Relaxed structures: AuAg2S2

In AuAg2S2, every Ag atom was replaced by Li or Cu. Each began in the structure of AuAg2S2, and the atoms and the lattice relaxed within its symmetry.

AuAg2S2 (I4/mmm), relaxed in r2SCAN+D3(BJ) (VASP):
{"group": "I4/mmm", "cell": {"a": 3.616, "c": 15.376}, "sites": [["Ag", "4e", 0, 0, 0.3505], ["Au", "2a", 0, 0, 0], ["S", "4e", 0, 0, 0.1499]]}

AuAg2S2 (I4/mmm), relaxed in rev-vdW-DF2 (VASP):
{"group": "I4/mmm", "cell": {"a": 3.632, "c": 15.478}, "sites": [["Ag", "4e", 0, 0, 0.3516], ["Au", "2a", 0, 0, 0], ["S", "4e", 0, 0, 0.1503]]}

AuAg2S2 (I4/mmm), relaxed in vdW-DF (SIESTA):
{"group": "I4/mmm", "cell": {"a": 3.751, "c": 16.083}, "sites": [["Ag", "4e", 0, 0, 0.3591], ["Au", "2a", 0, 0, 0], ["S", "4e", 0, 0, 0.1489]]}

AuLi2S2 (I4/mmm), unstable to distortion according to a learned potential, relaxed in rev-vdW-DF2 (VASP):
{"group": "I4/mmm", "cell": {"a": 3.531, "c": 14.781}, "sites": [["Au", "2a", 0, 0, 0], ["Li", "4e", 0, 0, 0.3313], ["S", "4e", 0, 0, 0.1536]]}

AuLi2S2 (I4/mmm), unstable to distortion according to a learned potential, relaxed in vdW-DF (SIESTA):
{"group": "I4/mmm", "cell": {"a": 3.616, "c": 15.285}, "sites": [["Au", "2a", 0, 0, 0], ["Li", "4e", 0, 0, 0.3344], ["S", "4e", 0, 0, 0.1533]]}

AuCu2S2 (I4/mmm), unstable to distortion according to a learned potential, relaxed in rev-vdW-DF2 (VASP):
{"group": "I4/mmm", "cell": {"a": 3.347, "c": 15.234}, "sites": [["Au", "2a", 0, 0, 0], ["Cu", "4e", 0, 0, 0.341], ["S", "4e", 0, 0, 0.1543]]}

AuCu2S2 (I4/mmm), unstable to distortion according to a learned potential, relaxed in vdW-DF (SIESTA):
{"group": "I4/mmm", "cell": {"a": 3.449, "c": 15.894}, "sites": [["Au", "2a", 0, 0, 0], ["Cu", "4e", 0, 0, 0.3528], ["S", "4e", 0, 0, 0.1521]]}

AuCu2S2 (I4/mmm), held on the lattice of AuAg2S2, relaxed in r2SCAN+D3(BJ) (VASP):
{"group": "I4/mmm", "cell": {"a": 3.616, "c": 15.379}, "sites": [["Au", "2a", 0, 0, 0], ["Cu", "4e", 0, 0, 0.3411], ["S", "4e", 0, 0, 0.1516]]}

AuCu2S2 (I4/mmm), held on the lattice of AuAg2S2, relaxed in rev-vdW-DF2 (VASP):
{"group": "I4/mmm", "cell": {"a": 3.632, "c": 15.479}, "sites": [["Au", "2a", 0, 0, 0], ["Cu", "4e", 0, 0, 0.3434], ["S", "4e", 0, 0, 0.1515]]}

AuCu2S2 (I4/mmm), held on the lattice of AuAg2S2, relaxed in vdW-DF (SIESTA):
{"group": "I4/mmm", "cell": {"a": 3.752, "c": 16.079}, "sites": [["Au", "2a", 0, 0, 0], ["Cu", "4e", 0, 0, 0.3508], ["S", "4e", 0, 0, 0.1494]]}
